Relaxed structures: ZnCdSSe

Biaxial strain was applied to ZnCdSSe in the (001) plane. Positive strain is tensile. Indices refer to the conventional cell of the ordered crystal (Cm). The atoms and the rest of the lattice relaxed, so that the only stress is the imposed one.

ZnCdSSe (Cm), relaxed in r2SCAN (our DFT code):
{"group": "Cm", "cell": {"a": 15.121, "b": 4.048, "c": 7.088, "beta": 117.78}, "sites": [["Cd", "2a", 0.0057, 0, 0.6778], ["Cd", "2a", 0.251, 0, 0.5919], ["S", "2a", 0.1958, 0, 0.8796], ["S", "2a", 0.4402, 0, 0.7877], ["Se", "2a", 0.1795, 0.5, 0.328], ["Se", "2a", 0.4347, 0.5, 0.2569], ["Zn", "2a", 0.2496, 0.5, 0.077], ["Zn", "2a", 0.4953, 0, 0.1528]]}

ZnCdSSe (Cm), relaxed in BLYP+D3(BJ) (SIESTA):
{"group": "Cm", "cell": {"a": 15.205, "b": 4.054, "c": 7.083, "beta": 117.54}, "sites": [["Cd", "2a", 0.0077, 0, 0.6802], ["Cd", "2a", 0.2522, 0, 0.5912], ["S", "2a", 0.1962, 0, 0.8786], ["S", "2a", 0.4399, 0, 0.7854], ["Se", "2a", 0.1782, 0.5, 0.3278], ["Se", "2a", 0.4339, 0.5, 0.2588], ["Zn", "2a", 0.2495, 0.5, 0.0772], ["Zn", "2a", 0.4942, 0, 0.1524]]}

ZnCdSSe (Cm), -1% biaxial strain in the (001) plane, relaxed in r2SCAN (our DFT code):
{"group": "Cm", "cell": {"a": 14.97, "b": 4.008, "c": 7.124, "beta": 117.18}, "sites": [["Cd", "2a", 0.0055, 0, 0.6761], ["Cd", "2a", 0.2511, 0, 0.5908], ["S", "2a", 0.1959, 0, 0.8783], ["S", "2a", 0.4404, 0, 0.7911], ["Se", "2a", 0.1796, 0.5, 0.3271], ["Se", "2a", 0.4346, 0.5, 0.2598], ["Zn", "2a", 0.2494, 0.5, 0.0757], ["Zn", "2a", 0.4953, 0, 0.1527]]}

ZnCdSSe (Cm), -1% biaxial strain in the (001) plane, relaxed in PBEsol (our DFT code):
{"group": "Cm", "cell": {"a": 14.862, "b": 3.979, "c": 7.067, "beta": 117.18}, "sites": [["Cd", "2a", 0.0056, 0, 0.6765], ["Cd", "2a", 0.2512, 0, 0.5912], ["S", "2a", 0.1957, 0, 0.8779], ["S", "2a", 0.4403, 0, 0.7903], ["Se", "2a", 0.1797, 0.5, 0.3276], ["Se", "2a", 0.4347, 0.5, 0.2603], ["Zn", "2a", 0.2493, 0.5, 0.0754], ["Zn", "2a", 0.4952, 0, 0.1526]]}

ZnCdSSe (Cm), -1% biaxial strain in the (001) plane, relaxed in BLYP+D3(BJ) (SIESTA):
{"group": "Cm", "cell": {"a": 15.054, "b": 4.013, "c": 7.124, "beta": 116.88}, "sites": [["Cd", "2a", 0.0077, 0, 0.6783], ["Cd", "2a", 0.253, 0, 0.5898], ["S", "2a", 0.1963, 0, 0.8762], ["S", "2a", 0.4406, 0, 0.7902], ["Se", "2a", 0.1782, 0.5, 0.327], ["Se", "2a", 0.4333, 0.5, 0.2619], ["Zn", "2a", 0.2486, 0.5, 0.0751], ["Zn", "2a", 0.4942, 0, 0.1533]]}

ZnCdSSe (Cm), -0.5% biaxial strain in the (001) plane, relaxed in r2SCAN (our DFT code):
{"group": "Cm", "cell": {"a": 15.046, "b": 4.028, "c": 7.106, "beta": 117.48}, "sites": [["Cd", "2a", 0.0056, 0, 0.677], ["Cd", "2a", 0.251, 0, 0.5914], ["S", "2a", 0.1958, 0, 0.879], ["S", "2a", 0.4403, 0, 0.7895], ["Se", "2a", 0.1796, 0.5, 0.3276], ["Se", "2a", 0.4347, 0.5, 0.2583], ["Zn", "2a", 0.2495, 0.5, 0.0763], ["Zn", "2a", 0.4953, 0, 0.1528]]}

ZnCdSSe (Cm), -0.5% biaxial strain in the (001) plane, relaxed in PBEsol (our DFT code):
{"group": "Cm", "cell": {"a": 14.937, "b": 3.999, "c": 7.049, "beta": 117.49}, "sites": [["Cd", "2a", 0.0056, 0, 0.6772], ["Cd", "2a", 0.2512, 0, 0.5918], ["S", "2a", 0.1956, 0, 0.8784], ["S", "2a", 0.4402, 0, 0.7887], ["Se", "2a", 0.1797, 0.5, 0.3281], ["Se", "2a", 0.4347, 0.5, 0.2587], ["Zn", "2a", 0.2494, 0.5, 0.0759], ["Zn", "2a", 0.4953, 0, 0.1529]]}

ZnCdSSe (Cm), -0.5% biaxial strain in the (001) plane, relaxed in BLYP+D3(BJ) (SIESTA):
{"group": "Cm", "cell": {"a": 15.13, "b": 4.034, "c": 7.102, "beta": 117.2}, "sites": [["Cd", "2a", 0.0077, 0, 0.6789], ["Cd", "2a", 0.2527, 0, 0.591], ["S", "2a", 0.1961, 0, 0.8776], ["S", "2a", 0.4403, 0, 0.7876], ["Se", "2a", 0.1782, 0.5, 0.3278], ["Se", "2a", 0.4336, 0.5, 0.2599], ["Zn", "2a", 0.249, 0.5, 0.0764], ["Zn", "2a", 0.4943, 0, 0.1526]]}

ZnCdSSe (Cm), +0.5% biaxial strain in the (001) plane, relaxed in r2SCAN (our DFT code):
{"group": "Cm", "cell": {"a": 15.12, "b": 4.069, "c": 7.069, "beta": 117.52}, "sites": [["Cd", "2a", 0.249, 0.5, 0.0905], ["Cd", "2a", 0.4942, 0.5, 0.6671], ["S", "2a", 0.0599, 0.5, 0.9058], ["S", "2a", 0.3042, 0.5, 0.4888], ["Se", "2a", 0.0653, 0, 0.386], ["Se", "2a", 0.3206, 0, 0.9697], ["Zn", "2a", 0.0047, 0.5, 0.1622], ["Zn", "2a", 0.2503, 0, 0.5782]]}

ZnCdSSe (Cm), +0.5% biaxial strain in the (001) plane, relaxed in PBEsol (our DFT code):
{"group": "Cm", "cell": {"a": 15.0, "b": 4.039, "c": 7.012, "beta": 117.47}, "sites": [["Cd", "2a", 0.2488, 0.5, 0.0906], ["Cd", "2a", 0.4943, 0.5, 0.6673], ["S", "2a", 0.06, 0.5, 0.9051], ["S", "2a", 0.3045, 0.5, 0.4888], ["Se", "2a", 0.0653, 0, 0.3863], ["Se", "2a", 0.3204, 0, 0.9699], ["Zn", "2a", 0.0047, 0.5, 0.1623], ["Zn", "2a", 0.2504, 0, 0.5779]]}

ZnCdSSe (Cm), +0.5% biaxial strain in the (001) plane, relaxed in BLYP+D3(BJ) (SIESTA):
{"group": "Cm", "cell": {"a": 15.209, "b": 4.074, "c": 7.064, "beta": 117.34}, "sites": [["Cd", "2a", 0.0074, 0, 0.3346], ["Cd", "2a", 0.2522, 0, 0.9118], ["S", "2a", 0.1958, 0, 0.5122], ["S", "2a", 0.4399, 0, 0.0963], ["Se", "2a", 0.1784, 0.5, 0.0278], ["Se", "2a", 0.4339, 0.5, 0.6114], ["Zn", "2a", 0.2494, 0.5, 0.4211], ["Zn", "2a", 0.4947, 0, 0.8366]]}

ZnCdSSe (Cm), +1% biaxial strain in the (001) plane, relaxed in r2SCAN (our DFT code):
{"group": "Cm", "cell": {"a": 15.079, "b": 4.089, "c": 7.051, "beta": 116.99}, "sites": [["Cd", "2a", 0.249, 0.5, 0.0911], ["Cd", "2a", 0.4941, 0.5, 0.6678], ["S", "2a", 0.0601, 0.5, 0.9042], ["S", "2a", 0.3043, 0.5, 0.4896], ["Se", "2a", 0.0653, 0, 0.3845], ["Se", "2a", 0.3206, 0, 0.9703], ["Zn", "2a", 0.0047, 0.5, 0.1622], ["Zn", "2a", 0.2501, 0, 0.5786]]}

ZnCdSSe (Cm), +1% biaxial strain in the (001) plane, relaxed in PBEsol (our DFT code):
{"group": "Cm", "cell": {"a": 14.959, "b": 4.06, "c": 6.994, "beta": 116.93}, "sites": [["Cd", "2a", 0.0058, 0, 0.332], ["Cd", "2a", 0.2512, 0, 0.9088], ["S", "2a", 0.1955, 0, 0.5104], ["S", "2a", 0.4399, 0, 0.0965], ["Se", "2a", 0.1795, 0.5, 0.0295], ["Se", "2a", 0.4347, 0.5, 0.6153], ["Zn", "2a", 0.2497, 0.5, 0.4216], ["Zn", "2a", 0.4953, 0, 0.8377]]}

ZnCdSSe (Cm), +1% biaxial strain in the (001) plane, relaxed in BLYP+D3(BJ) (SIESTA):
{"group": "Cm", "cell": {"a": 15.161, "b": 4.095, "c": 7.045, "beta": 116.78}, "sites": [["Cd", "2a", 0.2478, 0.5, 0.0893], ["Cd", "2a", 0.4926, 0.5, 0.666], ["S", "2a", 0.0603, 0.5, 0.9018], ["S", "2a", 0.3042, 0.5, 0.4891], ["Se", "2a", 0.0661, 0, 0.3865], ["Se", "2a", 0.3215, 0, 0.973], ["Zn", "2a", 0.0053, 0.5, 0.163], ["Zn", "2a", 0.2504, 0, 0.5796]]}

ZnCdSSe (Cm), +1% biaxial strain in the (001) plane, other dimensions held, relaxed in r2SCAN (our DFT code):
{"group": "Cm", "cell": {"a": 15.208, "b": 4.089, "c": 7.103, "beta": 117.55}, "sites": [["Cd", "2a", 0.249, 0.5, 0.0902], ["Cd", "2a", 0.4943, 0.5, 0.6674], ["S", "2a", 0.0599, 0.5, 0.906], ["S", "2a", 0.3044, 0.5, 0.4887], ["Se", "2a", 0.0653, 0, 0.3861], ["Se", "2a", 0.3205, 0, 0.9698], ["Zn", "2a", 0.0047, 0.5, 0.162], ["Zn", "2a", 0.2503, 0, 0.5781]]}

ZnCdSSe (Cm), +1% biaxial strain in the (001) plane, other dimensions held, relaxed in PBEsol (our DFT code):
{"group": "Cm", "cell": {"a": 15.088, "b": 4.06, "c": 7.046, "beta": 117.5}, "sites": [["Cd", "2a", 0.0057, 0, 0.3324], ["Cd", "2a", 0.2512, 0, 0.9096], ["S", "2a", 0.1954, 0, 0.5113], ["S", "2a", 0.44, 0, 0.0947], ["Se", "2a", 0.1797, 0.5, 0.03], ["Se", "2a", 0.4347, 0.5, 0.6136], ["Zn", "2a", 0.2496, 0.5, 0.4221], ["Zn", "2a", 0.4954, 0, 0.8379]]}

ZnCdSSe (Cm), +1% biaxial strain in the (001) plane, other dimensions held, relaxed in BLYP+D3(BJ) (SIESTA):
{"group": "Cm", "cell": {"a": 15.303, "b": 4.095, "c": 7.098, "beta": 117.38}, "sites": [["Cd", "2a", 0.0071, 0, 0.3348], ["Cd", "2a", 0.2524, 0, 0.9121], ["S", "2a", 0.1956, 0, 0.512], ["S", "2a", 0.44, 0, 0.0961], ["Se", "2a", 0.1786, 0.5, 0.0275], ["Se", "2a", 0.4338, 0.5, 0.6115], ["Zn", "2a", 0.2494, 0.5, 0.421], ["Zn", "2a", 0.4949, 0, 0.8368]]}
